Triclinic Co2V2Se3S3 from first principles

Co2V2Se3S3 was modelled from CoVS3 (P21/m) by making a 2 + 2 superlattice of S and Se (010) planes (on the ordered crystal's own axes).

Method
VASP relaxed the cell in r2SCAN, with PBE PAW potentials (S, V_sv, Co, Se), a 500 eV cutoff, Gaussian smearing of 0.1 eV. A copy was also relaxed with PBEsol (VASP) and the machine-learned potential MACE-MPA-0.

Computing times, on virtual CPUs of a shared Intel Xeon server
Method | k-points | One run
r2SCAN (VASP) | 5×5×4 | not given
r2SCAN (GPAW) | 5×5×4 | 16 min on 8 CPUs
PBEsol (VASP) | 5×5×4 | not given
HSE06 (VASP) | 6×6×4 | not given
MACE-MPA-0 | n/a | under 1 s on 1 CPU
One run is the wall time to compute the 20-atom cell from scratch, at fixed geometry with those k-points, plus any analysis of its bands, orbitals and charges, which differs between methods. HSE06 (VASP) takes its exact exchange from every second k-point along each axis.

The properties listed below are for a state with no moment on Co. The formation energy's elemental references include the S8 molecule. The density of states is a broadened average over interpolated bands, and can be 20% or more from the value at the Fermi level itself.

Properties
Formation energy (eV/atom): r2SCAN gives −0.695, PBEsol gives −0.695, MACE-MPA-0 gives −0.597
Volume per atom (Å³): r2SCAN gives 16.42, PBEsol gives 15.50, MACE-MPA-0 gives 16.69
Bulk modulus (GPa): MACE-MPA-0 gives 67
Density of states within 0.4 eV of E_F (states/eV per atom): r2SCAN gives 0.51, PBEsol gives 0.60

It has no band gap in r2SCAN, and the states at the Fermi level are mainly V d and Co d.

Stability
At 0 K, MACE-MPA-0 finds no imaginary vibration in a supercell of 80 atoms.

Structure
data_Co2V2Se3S3
_symmetry_space_group_name_H-M 'P-1'
_symmetry_Int_Tables_number 2
_cell_length_a 6.125
_cell_length_b 6.734
_cell_length_c 8.277
_cell_angle_alpha 89.29
_cell_angle_beta 74.18
_cell_angle_gamma 89.65
loop_
_atom_site_label
_atom_site_fract_x
_atom_site_fract_y
_atom_site_fract_z
Se1 0.7367 0.3737 0.0115
S1 0.256 0.125 0.0154
Se2 0.0247 0.6199 0.6591
S2 0.0245 0.125 0.6497
Se3 0.4768 0.6305 0.3427
S3 0.4872 0.1189 0.354
V1 0.1132 0.3276 0.846
V2 0.8773 0.0842 0.1471
Co1 0.2662 0.366 0.4901
Co2 0.735 0.1183 0.5053